Computed properties of Hf2TaNiSi4 (Pm)

Hf2TaNiSi4 was modelled from Hf2TiNiSi4 (Pm; itself made from TiSi by substitution) by replacing Ti by Ta.

The geometry is from PBE (VASP, 450 eV cutoff) under symmetry constraints. Values from the machine-learned potential MACE-MPA-0 and r2SCAN+rVV10 (VASP) follow a separate relaxation.

Computing times, on virtual CPUs of a shared server
Method | k-points | One run
PBE (VASP) | 8×10×6 | 2.6 min on 4 CPUs
r2SCAN+rVV10 (VASP) | 8×10×6 | 8.6 min on 16 CPUs
MACE-MPA-0 | n/a | under 1 s on 1 CPU
One run is the wall time to compute the 8-atom cell from scratch, at fixed geometry with those k-points, plus any analysis of its bands, orbitals and charges, which differs between methods.

The density of states is a broadened average over interpolated bands, and can be 20% or more from the value at the Fermi level itself. The properties listed below are for a state with no moment on Ni.

Monoclinic, Pm (No. 6), with a = 5.106 Å, b = 3.766 Å, c = 6.596 Å, β = 99.8°
Si 1b (0.916, 1/2, 0.575), 1a (0.209, 0, 0.521), 1a (0.286, 0, 0.946), 1b (0.584, 1/2, 0.018)
Ta 1a (0.788, 0, 0.820)
Ni 1b (0.459, 1/2, 0.595)
Hf 1a (0.647, 0, 0.321), 1b (0.111, 1/2, 0.203)

At 0 K, MACE-MPA-0 finds no imaginary vibration in a supercell of 64 atoms.

Property | Method and value
Formation energy (eV/atom) | PBE gives −0.502, MACE-MPA-0 gives −0.538
Volume per atom (Å³) | PBE gives 15.62, MACE-MPA-0 gives 15.38, r2SCAN+rVV10 gives 15.28
Bulk modulus (GPa) | MACE-MPA-0 gives 164
Density of states at E_F (states/eV per atom) | PBE gives 0.45, r2SCAN+rVV10 gives 0.40

It has no band gap in PBE, and the states at the Fermi level are mainly Hf d, Ni d and Ta d.